Relaxed structures: CdSnCl4

Sheets with different numbers of (100) layers were taken from layered CdSnCl4, stacked as in the bulk. Indices refer to the conventional cell of the ordered crystal (C2/m). On the hexagonal axes of the simpler crystal in which Sn and Cd aren't told apart, (100) is of the type {0001}. Each sheet stands free in vacuum, and its atoms and in-plane lattice relaxed.

A sheet of CdSnCl4 (C2/m), 1 layer, unstable to distortion according to a learned potential, relaxed in rev-vdW-DF2 (VASP):
6
Lattice="7.0607 0 0 0 3.9824 0 0 0 16.0114" pbc="T T F"
Cl 2.172 0 6.477
Cl 6.001 1.991 6.552
Cd 0 0 8.006
Sn 3.53 1.991 8.006
Cl 4.888 0 9.535
Cl 1.06 1.991 9.459

A sheet of CdSnCl4 (C2/m), 2 layers, relaxed in rev-vdW-DF2 (VASP):
12
Lattice="7.0875 0 0 0 3.9893 0 0 0 21.6954" pbc="T T F"
Cl 2.202 0 6.448
Cl 5.991 1.995 6.496
Cd 7.078 0 7.922
Sn 3.534 1.995 7.999
Cl 1.033 1.995 9.376
Cl 4.93 0 9.493
Cl 3.385 1.995 12.202
Cl 0.195 0 12.319
Sn 4.781 0 13.696
Cd 1.237 1.995 13.773
Cl 2.324 0 15.199
Cl 6.113 1.995 15.248
